Relaxed structures: Ir3Ga2Al

In Ir3Ga2Al, every Ga atom was replaced by Si, In or Pb. Each began in the structure of Ir3Ga2Al, and the atoms and the lattice relaxed within its symmetry.

Ir3Si2Al (P4/mmm), unstable to distortion according to a learned potential, relaxed in PBEsol (our DFT code):
{"group": "P4/mmm", "cell": {"a": 2.825, "c": 9.965}, "sites": [["Al", "1d", 0.5, 0.5, 0.5], ["Ir", "1a", 0, 0, 0], ["Ir", "2g", 0, 0, 0.3177], ["Si", "2h", 0.5, 0.5, 0.1662]]}

Ir3Si2Al (P4/mmm), unstable to distortion according to a learned potential, relaxed in r2SCAN-L (VASP):
{"group": "P4/mmm", "cell": {"a": 2.843, "c": 10.035}, "sites": [["Al", "1d", 0.5, 0.5, 0.5], ["Ir", "1a", 0, 0, 0], ["Ir", "2g", 0, 0, 0.3192], ["Si", "2h", 0.5, 0.5, 0.1668]]}

Ir3Si2Al (P4/mmm), unstable to distortion according to a learned potential, relaxed in r2SCAN+SOC (our DFT code):
{"group": "P4/mmm", "cell": {"a": 2.821, "c": 10.022}, "sites": [["Al", "1d", 0.5, 0.5, 0.5], ["Ir", "1a", 0, 0, 0], ["Ir", "2g", 0, 0, 0.3175], ["Si", "2h", 0.5, 0.5, 0.1665]]}

Ir3Si2Al (P4/mmm), unstable to distortion according to a learned potential, relaxed in HSE06 (our DFT code):
{"group": "P4/mmm", "cell": {"a": 2.81, "c": 10.024}, "sites": [["Al", "1d", 0.5, 0.5, 0.5], ["Ir", "1a", 0, 0, 0], ["Ir", "2g", 0, 0, 0.3175], ["Si", "2h", 0.5, 0.5, 0.1667]]}

Ir3In2Al (P4/mmm), relaxed in PBEsol (our DFT code):
{"group": "P4/mmm", "cell": {"a": 3.003, "c": 10.306}, "sites": [["Al", "1d", 0.5, 0.5, 0.5], ["In", "2h", 0.5, 0.5, 0.1753], ["Ir", "1a", 0, 0, 0], ["Ir", "2g", 0, 0, 0.3559]]}

Ir3In2Al (P4/mmm), relaxed in r2SCAN-L (VASP):
{"group": "P4/mmm", "cell": {"a": 3.031, "c": 10.408}, "sites": [["Al", "1d", 0.5, 0.5, 0.5], ["In", "2h", 0.5, 0.5, 0.1757], ["Ir", "1a", 0, 0, 0], ["Ir", "2g", 0, 0, 0.3569]]}

Ir3In2Al (P4/mmm), relaxed in r2SCAN+SOC (our DFT code):
{"group": "P4/mmm", "cell": {"a": 3.01, "c": 10.373}, "sites": [["Al", "1d", 0.5, 0.5, 0.5], ["In", "2h", 0.5, 0.5, 0.1757], ["Ir", "1a", 0, 0, 0], ["Ir", "2g", 0, 0, 0.3564]]}

Ir3In2Al (P4/mmm), relaxed in HSE06 (our DFT code):
{"group": "P4/mmm", "cell": {"a": 3.009, "c": 10.296}, "sites": [["Al", "1d", 0.5, 0.5, 0.5], ["In", "2h", 0.5, 0.5, 0.1752], ["Ir", "1a", 0, 0, 0], ["Ir", "2g", 0, 0, 0.3568]]}

Ir3Pb2Al (P4/mmm), unstable to distortion according to a learned potential, relaxed in PBEsol (our DFT code):
{"group": "P4/mmm", "cell": {"a": 3.065, "c": 10.852}, "sites": [["Al", "1d", 0.5, 0.5, 0.5], ["Ir", "1a", 0, 0, 0], ["Ir", "2g", 0, 0, 0.3663], ["Pb", "2h", 0.5, 0.5, 0.1802]]}

Ir3Pb2Al (P4/mmm), unstable to distortion according to a learned potential, relaxed in r2SCAN-L (VASP):
{"group": "P4/mmm", "cell": {"a": 3.096, "c": 11.021}, "sites": [["Al", "1d", 0.5, 0.5, 0.5], ["Ir", "1a", 0, 0, 0], ["Ir", "2g", 0, 0, 0.3681], ["Pb", "2h", 0.5, 0.5, 0.1808]]}

Ir3Pb2Al (P4/mmm), unstable to distortion according to a learned potential, relaxed in r2SCAN+SOC (our DFT code):
{"group": "P4/mmm", "cell": {"a": 3.073, "c": 10.932}, "sites": [["Al", "1d", 0.5, 0.5, 0.5], ["Ir", "1a", 0, 0, 0], ["Ir", "2g", 0, 0, 0.367], ["Pb", "2h", 0.5, 0.5, 0.1805]]}

Ir3Pb2Al (P4/mmm), unstable to distortion according to a learned potential, relaxed in HSE06 (our DFT code):
{"group": "P4/mmm", "cell": {"a": 3.052, "c": 10.915}, "sites": [["Al", "1d", 0.5, 0.5, 0.5], ["Ir", "1a", 0, 0, 0], ["Ir", "2g", 0, 0, 0.366], ["Pb", "2h", 0.5, 0.5, 0.1806]]}

Ir3Pb2Al (P4/mmm), held on the lattice of Ir3Ga2Al, relaxed in r2SCAN (our DFT code):
{"group": "P4/mmm", "cell": {"a": 3.014, "c": 9.05}, "sites": [["Al", "1d", 0.5, 0.5, 0.5], ["Ir", "1a", 0, 0, 0], ["Ir", "2g", 0, 0, 0.3563], ["Pb", "2h", 0.5, 0.5, 0.1769]]}

Ir3Pb2Al (P4/mmm), held on the lattice of Ir3Ga2Al, relaxed in PBEsol (our DFT code):
{"group": "P4/mmm", "cell": {"a": 3.009, "c": 9.035}, "sites": [["Al", "1d", 0.5, 0.5, 0.5], ["Ir", "1a", 0, 0, 0], ["Ir", "2g", 0, 0, 0.3563], ["Pb", "2h", 0.5, 0.5, 0.1769]]}

Ir3Pb2Al (P4/mmm), held on the lattice of Ir3Ga2Al, relaxed in r2SCAN-L (VASP):
{"group": "P4/mmm", "cell": {"a": 3.03, "c": 9.112}, "sites": [["Al", "1d", 0.5, 0.5, 0.5], ["Ir", "1a", 0, 0, 0], ["Ir", "2g", 0, 0, 0.3569], ["Pb", "2h", 0.5, 0.5, 0.1772]]}

Ir3Pb2Al (P4/mmm), held on the lattice of Ir3Ga2Al, relaxed in r2SCAN+SOC (our DFT code):
{"group": "P4/mmm", "cell": {"a": 3.015, "c": 9.05}, "sites": [["Al", "1d", 0.5, 0.5, 0.5], ["Ir", "1a", 0, 0, 0], ["Ir", "2g", 0, 0, 0.3563], ["Pb", "2h", 0.5, 0.5, 0.1768]]}

Ir3Pb2Al (P4/mmm), held on the lattice of Ir3Ga2Al, relaxed in HSE06 (our DFT code):
{"group": "P4/mmm", "cell": {"a": 3.007, "c": 9.04}, "sites": [["Al", "1d", 0.5, 0.5, 0.5], ["Ir", "1a", 0, 0, 0], ["Ir", "2g", 0, 0, 0.3559], ["Pb", "2h", 0.5, 0.5, 0.1761]]}
